HgZn2Te3 (C2)

The starting structure is that of ZnTe (P3_121), with 1/3 of the Zn replaced by Hg in one ordered arrangement.

r2SCAN: meta-GGA DFT (our DFT code), gave the structure
HSE06: hybrid DFT (our DFT code), at the r2SCAN geometry

Computing times, on virtual CPUs of a shared AMD EPYC server
Method | k-points | One run
r2SCAN (our DFT code) | 7×7×3 | 75 s on 1 CPU
r2SCAN+D3(BJ) (GPAW) | 7×7×3 | not given
TASK (GPAW) | 7×7×3 | not given
r2SCANh (VASP) | 4×4×2 | not given
HSE06 (our DFT code) | 4×4×2 | 86 s on 1 CPU
One run is the wall time to compute the 6-atom cell from scratch, at fixed geometry with those k-points, plus any analysis of its bands, orbitals and charges, which differs between methods.

Spin-orbit coupling is left out of the properties listed below, though the crystal holds Hg and Te. For the thermal conductivity, force constants were fitted to randomly displaced supercells, with k-meshes of their own, for the phonons' Boltzmann equation with three-phonon, four-phonon and isotope scattering. The crystal is perfect, ordered and at its 0 K volume, and conduction and scattering by electrons are left out. With r2SCAN or PBEsol, half of about 90 measured crystals came within a fifth and nine in ten within a factor of 2, not counting the softest and most anharmonic, for which no value is given. Heat that tunnels between modes is added, by Wigner's formula. A random alloy can conduct several times less than an ordered one, and tens of times less if its masses differ widely. A learned potential lacks long-range dipole forces, and is typically 10 to 25% from DFT.

data_HgZn2Te3
_symmetry_space_group_name_H-M 'C2'
_symmetry_Int_Tables_number 5
_cell_length_a 7.823
_cell_length_b 4.276
_cell_length_c 10.106
_cell_angle_alpha 90
_cell_angle_beta 93.77
_cell_angle_gamma 90
loop_
_atom_site_label
_atom_site_fract_x
_atom_site_fract_y
_atom_site_fract_z
Zn1 0.274 0.7143 0.1575
Te1 0.2384 0.2179 0.3127
Te2 0 0.4723 0
Hg1 0 0.6633 0.5

Property | r2SCAN | HSE06
Band gap (eV) | 0.82 | 1.17
Formation energy (eV/atom) | −0.317 | n/a
Volume per atom (Å³) | 28.11 | n/a
Mean lattice thermal conductivity at 300 K (W/(m K)) | 1.06 | n/a

In r2SCAN the gap is indirect; the valence edge is mainly Te p; the conduction edge is mainly Te p and Hg s. Local-orbital LDA in the program CP2K disagrees on the band gap, giving 0.27 eV. LDA in the program VASP disagrees on the band gap, giving 0.27 eV.

At 0 K, r2SCAN finds no imaginary vibration at the zone centre.